Relaxed structures: BaLaCo2O5

In BaLaCo2O5, a fraction x of the Ba atoms was replaced by Sr. Every composition used one cell of 18 atoms with 2 of these sites, and the atoms and the lattice relaxed.

BaLaCo2O5 (P4/mmm), spin-polarized, relaxed in r2SCAN:
{"group": "P4/mmm", "cell": {"a": 3.965, "c": 7.538}, "sites": [["Ba", "1a", 0, 0, 0], ["Co", "2h", 0.5, 0.5, 0.2467], ["La", "1b", 0, 0, 0.5], ["O", "1c", 0.5, 0.5, 0], ["O", "4i", 0, 0.5, 0.294]]}

BaLaCo2O5 (P4/mmm), spin-polarized, relaxed in PBEsol (doubtful):
{"group": "P4/mmm", "cell": {"a": 3.866, "c": 7.466}, "sites": [["Ba", "1a", 0, 0, 0], ["Co", "2h", 0.5, 0.5, 0.252], ["La", "1b", 0, 0, 0.5], ["O", "1c", 0.5, 0.5, 0], ["O", "4i", 0, 0.5, 0.2901]]}

BaLaCo2O5 (P4/mmm), spin-polarized, relaxed in r2SCAN+rVV10:
{"group": "P4/mmm", "cell": {"a": 3.951, "c": 7.49}, "sites": [["Ba", "1a", 0, 0, 0], ["Co", "2h", 0.5, 0.5, 0.2484], ["La", "1b", 0, 0, 0.5], ["O", "1c", 0.5, 0.5, 0], ["O", "4i", 0, 0.5, 0.293]]}

BaSrLa2Co4O10 (I4/mmm), spin-polarized, relaxed in PBEsol (doubtful):
{"group": "I4/mmm", "cell": {"a": 5.435, "c": 14.835}, "sites": [["Ba", "2b", 0, 0, 0.5], ["Co", "8g", 0, 0.5, 0.126], ["La", "4e", 0, 0, 0.25], ["O", "4c", 0, 0.5, 0], ["O", "16m", 0.2483, 0.2483, 0.1437], ["Sr", "2a", 0, 0, 0]]}

BaSrLa2Co4O10 (I4/mmm), spin-polarized, relaxed in r2SCAN+rVV10 (doubtful: the cells may be in different spin or electronic states, so their differences needn't come from the stated change):
{"group": "I4/mmm", "cell": {"a": 5.528, "c": 15.24}, "sites": [["Ba", "2b", 0, 0, 0.5], ["Co", "8g", 0, 0.5, 0.1258], ["La", "4e", 0, 0, 0.2507], ["O", "4c", 0, 0.5, 0], ["O", "16m", 0.2478, 0.2478, 0.1475], ["Sr", "2a", 0, 0, 0]]}

SrLaCo2O5 (P4/mmm), spin-polarized, relaxed in r2SCAN:
{"group": "P4/mmm", "cell": {"a": 3.916, "c": 7.421}, "sites": [["Co", "2h", 0.5, 0.5, 0.2489], ["La", "1b", 0, 0, 0.5], ["O", "1c", 0.5, 0.5, 0], ["O", "4i", 0, 0.5, 0.2876], ["Sr", "1a", 0, 0, 0]]}

SrLaCo2O5 (P4/mmm), spin-polarized, relaxed in PBEsol (doubtful):
{"group": "P4/mmm", "cell": {"a": 3.82, "c": 7.367}, "sites": [["Co", "2h", 0.5, 0.5, 0.2519], ["La", "1b", 0, 0, 0.5], ["O", "1c", 0.5, 0.5, 0], ["O", "4i", 0, 0.5, 0.2843], ["Sr", "1a", 0, 0, 0]]}

SrLaCo2O5 (P4/mmm), spin-polarized, relaxed in r2SCAN+rVV10:
{"group": "P4/mmm", "cell": {"a": 3.9, "c": 7.368}, "sites": [["Co", "2h", 0.5, 0.5, 0.2519], ["La", "1b", 0, 0, 0.5], ["O", "1c", 0.5, 0.5, 0], ["O", "4i", 0, 0.5, 0.2862], ["Sr", "1a", 0, 0, 0]]}
